Computed properties of RbCdIrI4Cl2 (C2)

This crystal was derived from RbCdIrCl6 (P312) by replacing 66.7% of the Cl by Br in an ordered pattern, then replacing Br by I.

Method
Our DFT code relaxed the cell in HSE06, with our DFT code's soft PAW datasets, plane waves to 420 eV, Gaussian smearing of 0.02 eV, and energies, forces and stresses corrected to twice the k-points along each axis by r2SCAN's change. A copy was also relaxed with r2SCAN (our DFT code).

Computing times, on virtual CPUs of a shared AMD EPYC server
Method | k-points | One run
HSE06 (our DFT code) | 3×3×2 | 88 s on 2 CPUs
r2SCAN (our DFT code) | 5×5×4 | 3.1 min on 1 CPU
r2SCAN+D3(BJ)-ATM+SOC (our DFT code) | 5×5×4 | 3.4 min on 6 CPUs
One run is the wall time to compute the 9-atom cell from scratch, at fixed geometry with those k-points, plus any analysis of its bands, orbitals and charges, which differs between methods. Semilocal runs correct the energies, forces and stresses of HSE06 (our DFT code) for a coarse k-mesh, and a single run's time leaves them out.

Spin-orbit coupling is left out of the properties listed below, though the crystal holds I and Ir. The formation energy's elemental references include the I2 molecule. The HSE06 k-mesh is coarse, which can put its gap about 0.05 eV off.

Structure
The crystal is monoclinic (C2). Its primitive cell in JSON:
{"lattice_angstrom": [[0.0, 0.7616, 6.8352], [-6.3701, -0.3808, -3.4176], [0.0, -7.933, -0.3597]], "species": ["I", "I", "I", "I", "Cl", "Cl", "Rb", "Cd", "Ir"], "fractional": [[0.4189, 0.0226, 0.71], [0.6891, 0.608, 0.7087], [0.9189, 0.608, 0.2913], [0.6037, 0.0226, 0.29], [0.9909, 0.3357, 0.6523], [0.3447, 0.3357, 0.3477], [0.045, 0.0901, 0.0], [0.3276, 0.6551, 0.5], [0.6611, 0.3221, 0.5]]}

Properties
Band gap (eV): HSE06 gives 2.87, r2SCAN gives 1.95
Formation energy (eV/atom): HSE06 gives −0.933, r2SCAN gives −0.988
Volume per atom (Å³): HSE06 gives 38.19, r2SCAN gives 37.61
Harmonic-mean electron mass (m_e): r2SCAN gives 1.652

In HSE06 the gap is nearly direct. Local-orbital BLYP in the program SIESTA has no result, as it relaxes the crystal to another structure.

Stability
At 0 K, HSE06 finds no imaginary vibration at the zone centre, though PBEsol in our DFT code finds a vibration that is very soft or unstable.